Relaxed structures: WMo

In WMo, every W atom was replaced by Ti or Ta. Each began in the structure of WMo, and the atoms and the lattice relaxed within its symmetry.

WMo (Pm-3m), relaxed in revPBE (VASP):
{"group": "Pm-3m", "cell": {"a": 3.174}, "sites": [["Mo", "1a", 0, 0, 0], ["W", "1b", 0.5, 0.5, 0.5]]}

TiMo (Pm-3m), relaxed in revPBE (VASP):
{"group": "Pm-3m", "cell": {"a": 3.181}, "sites": [["Mo", "1a", 0, 0, 0], ["Ti", "1b", 0.5, 0.5, 0.5]]}

TaMo (Pm-3m), held on the lattice of WMo, relaxed in revPBE (VASP):
{"group": "Pm-3m", "cell": {"a": 3.174}, "sites": [["Mo", "1a", 0, 0, 0], ["Ta", "1b", 0.5, 0.5, 0.5]]}
